Computed properties of In7N2P3As2 (Imm2)

This crystal was built from Ga7N2P3As2 (Imm2; itself made from GaP by substitution) by replacing Ga by In.

We optimised the atoms and lattice with plane-wave PBEsol in VASP, keeping the symmetry. For comparison we relaxed it with the machine-learned potential PET-OMat-S.

Computing times, on virtual CPUs of a shared server
Method | k-points | One run
PBEsol (VASP) | 7×7×7 | 3.2 min on 8 CPUs
rSCAN (VASP) | 7×7×7 | 19 min on 16 CPUs
PET-OMat-S | n/a | under 1 s on 1 CPU
One run is the wall time to compute the 14-atom cell from scratch, at fixed geometry with those k-points, plus any analysis of its bands, orbitals and charges, which differs between methods.

The formation energy's elemental references include orthorhombic P.

The crystal is orthorhombic (Imm2). Its primitive cell in extended XYZ format, in Å:
14
Lattice="0 -4.0292 0 -4.0319 0 0 2.0159 -2.0146 -19.6974" pbc="T T T"
N -2.016 -4.029 -9.959
N -2.016 -4.029 -15.269
P -2.016 -4.029 -4.396
P 0 -2.015 -7.421
P 0 -2.015 -1.36
In -2.016 -2.015 -19.535
In -2.016 -2.015 -2.879
In 0 -4.029 -5.916
In -2.016 -2.015 -8.93
In 0 -4.029 -11.004
In -2.016 -2.015 -14.221
In 0 -4.029 -16.303
As 0 -2.015 -12.614
As 0 -2.015 -17.925

Method | Formation energy (eV/atom) | Volume per atom (Å³) | Bulk modulus (GPa)
PBEsol | −0.025 | 22.86 | n/a
PET-OMat-S | −0.040 | 23.86 | 65

It has no band gap in PBEsol. Local-orbital PBEsol in the program CP2K has no result, as it failed a test of convergence.

At 0 K, PET-OMat-S finds no imaginary vibration in a supercell of 56 atoms.